Relaxed structures from a DFT study of interstitial Mo in C (Fd-3m)

They can include metastable forms and reference structures, such as a clean host or a free molecule. Learned potentials proposed many of the starting structures, and made any amorphous part.

A periodic cell (C128Mo, charge -2, atomic moments summing to 1.2 μB), relaxed in DD-RSH-CAM:
129
Lattice="7.1195 -7.1195 0 7.1195 0 7.1195 0 -7.1195 7.1195" pbc="T T T"
C 4.906 -4.004 1.332
C 3.128 -2.249 1.311
C 6.719 -5.773 1.375
C 1.361 -0.448 1.354
C 7.57 -8.459 2.227
C 5.796 -6.674 2.232
C 4.011 -4.898 2.221
C 2.228 -3.128 2.22
C 3.047 -0.536 3.044
C 6.679 -7.562 3.116
C 4.9 -5.787 3.114
C 8.45 -5.782 3.114
C 3.119 -4.019 3.112
C 6.676 -4.007 3.113
C 4.904 -2.266 3.083
C 1.334 -2.243 3.115
C 3.941 -0.008 3.937
C 7.59 -10.225 3.996
C 9.306 -8.497 3.991
C 5.785 -8.444 3.996
C 4.006 -6.674 4.003
C 7.56 -6.678 4.005
C 2.228 -4.9 4.01
C 5.784 -4.899 4.003
C 4 -3.136 3.997
C 4.767 -0.723 4.763
C 6.696 -9.327 4.888
C 4.897 -7.563 4.892
C 8.436 -7.583 4.892
C 3.121 -5.789 4.898
C 6.671 -5.787 4.894
C 1.349 -4.005 4.902
C 4.894 -4.014 4.891
C 8.417 -3.98 4.882
C 3.09 -2.268 4.901
C 6.678 -2.242 4.889
C 9.946 -5.667 5.021
C 5.802 -10.213 5.733
C 7.629 -11.993 5.826
C 9.337 -10.249 5.782
C 4.003 -8.454 5.779
C 7.562 -8.452 5.777
C 11.104 -8.524 5.794
C 2.24 -6.679 5.796
C 5.781 -6.675 5.783
C 9.269 -6.697 5.801
C 4.005 -4.898 5.784
C 7.548 -4.894 5.785
C 5.78 -3.123 5.781
C 10.677 -4.869 5.861
C 6.691 -11.11 6.672
C 4.895 -9.354 6.653
C 8.459 -9.337 6.672
C 3.126 -7.567 6.677
C 6.672 -7.565 6.674
C 10.252 -7.558 6.661
C 1.381 -5.777 6.712
C 4.896 -5.785 6.673
C 8.418 -5.799 6.698
C 3.118 -4.006 6.675
C 6.669 -4.007 6.67
C 10.155 -3.943 6.732
C 4.891 -2.24 6.674
C 8.45 -2.227 6.671
C 6.748 -0.554 6.747
C 12.26 -5.897 6.894
C 11.124 -10.221 7.547
C 7.617 -13.816 7.614
C 5.834 -11.987 7.622
C 9.36 -12.015 7.579
C 4.003 -10.242 7.551
C 7.566 -10.219 7.562
C 2.232 -8.462 7.563
C 5.779 -8.453 7.558
C 12.913 -8.485 7.579
C 9.349 -8.44 7.561
C 4.004 -6.672 7.566
C 7.551 -6.668 7.57
C 11.177 -6.69 7.585
C 5.78 -4.886 7.555
C 9.314 -4.888 7.595
C 7.563 -3.121 7.565
C 10.234 -9.331 8.446
C 6.688 -5.782 8.441
C 4.879 -3.967 8.412
C 6.677 -2.222 8.447
C 8.457 -11.116 8.456
C 6.673 -9.336 8.454
C 4.891 -7.557 8.454
C 8.452 -7.555 8.457
C 12.021 -7.58 8.469
C 3.114 -5.778 8.452
C 10.249 -5.783 8.452
C 8.452 -4.018 8.465
C 9.346 -13.8 9.347
C 11.089 -11.968 9.28
C 5.781 -10.248 9.33
C 9.331 -10.217 9.338
C 12.919 -10.194 9.304
C 3.992 -8.496 9.302
C 11.128 -8.439 9.334
C 9.346 -6.67 9.349
C 5.792 -6.623 9.324
C 7.586 -4.89 9.337
C 7.579 -12.016 9.361
C 7.552 -8.434 9.352
C 4.992 -5.55 10.015
C 10.212 -11.103 10.221
C 8.444 -9.331 10.235
C 12.001 -9.303 10.201
C 10.236 -7.56 10.232
C 6.771 -3.942 10.171
C 6.659 -7.543 10.262
C 8.454 -5.787 10.254
C 12.837 -11.714 10.818
C 9.275 -11.992 11.108
C 7.548 -10.228 11.125
C 11.091 -10.165 11.083
C 5.792 -8.524 11.103
C 9.345 -8.453 11.128
C 7.586 -6.693 11.185
C 12.116 -10.911 11.785
Mo 11.975 -12.914 12.012
C 10.221 -9.329 12.009
C 8.478 -7.587 12.023
C 6.883 -5.9 12.251
C 9.31 -10.202 12.911
C 7.58 -8.488 12.914
C 13.215 -13.748 13.22
